Computed properties of Hg2B (P-3m1)

This crystal was built from Mg2B (P-3m1) by replacing Mg by Hg.

How was it computed?
PBEsol: plane-wave DFT (our DFT code), gave the structure
HSE06: hybrid DFT (our DFT code), relaxed for itself
r2SCAN: meta-GGA DFT (our DFT code), relaxed for itself

Computing times, on virtual CPUs of a shared AMD EPYC server
Method | k-points | One run
PBEsol (our DFT code) | 14×14×4 | 24 s on 1 CPU
r2SCAN (our DFT code) | 14×14×4 | 27 s on 1 CPU
OFR2 (VASP) | 14×14×4 | not given
HSE06 (our DFT code) | 11×11×3 | 32 s on 6 CPUs
RPA@r2SCAN (VASP) | n/a | not given
One run is the wall time to compute the 6-atom cell from scratch, at fixed geometry with those k-points, plus any analysis of its bands, orbitals and charges, which differs between methods. The RPA's time for a cell covers about twenty starts of its program, on the primitive cell and several k-meshes, which count as one run.

The cell's proportions changed by 24% as it relaxed. A machine-learned potential finds that this structure, once disturbed, distorts and gains at least 142 meV per atom. HSE06 tends to make a metal's bands too wide and its moments too large, so a GGA is often nearer to measurement. The density of states is a broadened average over interpolated bands, and can be 20% or more from the value at the Fermi level itself.

Where are the atoms?
{"space_group": "P-3m1 (No. 164)", "abc_angstrom": [3.046, 3.046, 13.154], "angles": [90, 90, 120], "sites": [["B", "2d", 0.6667, 0.3333, 0.0001], ["Hg", "2c", 0, 0, 0.1739], ["Hg", "2d", 0.3333, 0.6667, 0.39]]}

What does the calculation predict?
Formation energy (eV/atom): PBEsol gives 0.376, HSE06 gives 0.420, r2SCAN gives 0.402
Volume per atom (Å³): PBEsol gives 17.61, HSE06 gives 18.76, r2SCAN gives 19.03
Density of states at E_F (states/eV per atom): PBEsol gives 0.35, HSE06 gives 0.29, r2SCAN gives 0.32
Highest phonon at Γ (cm⁻¹): PBEsol gives 515, HSE06 gives 592, r2SCAN gives 585

It has no band gap in PBEsol. It has none in HSE06 either. The machine-learned potential SevenNet-0 has no result, as it relaxes the crystal to another structure.

What is known of its stability?
At 0 K, PBEsol finds it unstable, with imaginary vibration at the zone centre (down to 102i cm⁻¹). In PBEsol it is unstable against its elements. The RPA's numerical error is about 5 meV per atom in a crystal with a clear gap and 15 in one without, or at times three times that, so it doesn't resolve smaller differences. In RPA@r2SCAN (VASP), at the PBEsol geometry and so with some strain energy, this crystal's formation energy from the elements is 0.385 eV/atom.